NiCuB (Fdd2)

The starting structure is that of IrCuB (Fdd2), with Ir replaced by Ni.

VASP relaxed the atoms and the lattice in PBE, with PBE PAW potentials (B, Ni_pv, Cu), a 520 eV cutoff, Gaussian smearing of 0.1 eV and 6×6×6 k-points along the computed cell's own vectors. The spins are collinear and spin–orbit coupling is left out, so no moment has an orbital part. An atom's moment is the part within a sphere round it, so the atoms' moments needn't add up to the cell's.

Computing times, on virtual CPUs of a shared Intel Xeon server
Method | k-points | Work | Runs | Total CPU time
PBE (VASP) | 6×6×6 | 1 cell of 12 atoms, relaxed | 7 | 4.4 h
A total includes any relaxation, mostly from another method's geometry, and further runs for band edges, spin states, other properties or references, whose cells and meshes can differ.

The PBE formation energy is against the pure elements, each relaxed by the same method, and has no fitted corrections. In a test on known compounds, such values lay typically 0.05 eV per atom from measured enthalpies, and over 0.18 in one case of ten. It doesn't show whether the crystal is stable against other compounds.

Property | Method and value
Net spin moment of the 12-atom cell | PBE gives 0.00 μB
Formation energy | PBE gives −0.034 eV/atom
Volume | PBE gives 10.04 Å³ per atom

In PBE the state given has no atom with a moment of 0.1 μB or more, and no gap or one of under 0.1 eV. Its spins started with sizes of 1.5 μB on Ni. The crystal was first relaxed from a start with parallel spins, and two other patterns of signs were then tried at that geometry. Both ended with much the same moments as the first. An order that wasn't tried may lie lower. The relaxation kept the symmetry of the atoms and their starting spins. Any distortions of under 0.02 Å were then averaged out.

The crystal is orthorhombic (Fdd2). Its 12-atom cell in fractional coordinates:
a, b, c = 5.594, 5.198, 6.221 Å; α, β, γ = 57.84°, 51.87°, 70.29°
B 0.9847 0.5646 0.0575
B 0.8568 0.1925 0.6854
B 0.5646 0.9847 0.3932
B 0.1925 0.8568 0.2653
Ni 0.6311 0.863 0.1021
Ni 0.8462 0.1479 0.387
Ni 0.1479 0.8462 0.6189
Ni 0.863 0.6311 0.4038
Cu 0.7997 0.3817 0.9419
Cu 0.3081 0.3733 0.4503
Cu 0.3733 0.3081 0.8683
Cu 0.3817 0.7997 0.8767

Spin moments in μB, in the same order of atoms:
PBE: 0.00 0.00 0.00 0.00 0.00 0.00 0.00 0.00 0.00 0.00 0.00 0.00